Ni2CuAl (I4/mmm)

The starting structure is a calculated one from the Alexandria database (agm002327029).

How was it computed?
The geometry is from r2SCAN (our DFT code, 500 eV cutoff) under symmetry constraints. Single-point runs followed with the hybrid HSE06 (our DFT code). Values from PBEsol (our DFT code) and the machine-learned potential MACE-MPA-0 follow a separate relaxation.

Computing times, on virtual CPUs of a shared Intel Xeon server
Method | k-points | One run
r2SCAN (our DFT code) | 14×14×14 | 99 s on 1 CPU
r2SCAN (VASP) | 14×14×14 | not given
PBEsol (our DFT code) | 14×14×14 | 58 s on 1 CPU
mBEEF (VASP) | 14×14×14 | not given
r2SCAN+rVV10 (our DFT code) | 14×14×14 | 57 s on 1 CPU
HSE06 (our DFT code) | 13×13×13 | 71 s on 8 CPUs
MACE-MPA-0 | n/a | under 1 s on 1 CPU
One run is the wall time to compute the 4-atom cell from scratch, at fixed geometry with those k-points, plus any analysis of its bands, orbitals and charges, which differs between methods.

The properties listed below are for a state with no moment on Ni. The Fermi velocity is from interpolated bands, which at times puts it 10 to 20% too low. HSE06 tends to make a metal's bands too wide and its moments too large, so a GGA is often nearer to measurement. The density of states is a broadened average over interpolated bands, and can be 20% or more from the value at the Fermi level itself.

Where are the atoms?
The crystal is tetragonal (I4/mmm). Its primitive cell in POSCAR format:
Ni2CuAl
1.0
-1.8671 1.8671 3.2271
1.8671 -1.8671 3.2271
1.8671 1.8671 -3.2271
Al Ni Cu
1 2 1
Direct
0.5 0.5 0
0.75 0.25 0.5
0.25 0.75 0.5
0 0 0

What does the calculation predict?
Property | r2SCAN | HSE06 | PBEsol | MACE-MPA-0
Formation energy (eV/atom) | −0.381 | n/a | −0.402 | −0.380
Volume per atom (Å³) | 11.25 | n/a | 11.19 | 11.68
Bulk modulus (GPa) | n/a | n/a | 188 | 164
Density of states at E_F (states/eV per atom) | 0.31 | 0.21 | 0.33 | n/a
Shear modulus (GPa) | n/a | n/a | 80 | 70
Debye temperature from elasticity (K) | n/a | n/a | 478 | 453
Highest phonon at Γ (cm⁻¹) | n/a | n/a | 335 | 297
Mean Fermi velocity (10⁵ m/s) | 7.1 | 10.1 | 6.7 | n/a

It has no band gap in r2SCAN. It has none in HSE06 either. The force field EAM has no result, as it relaxes the parent to another structure.

What is known of its stability?
At 0 K, PBEsol finds no imaginary vibration at the zone centre.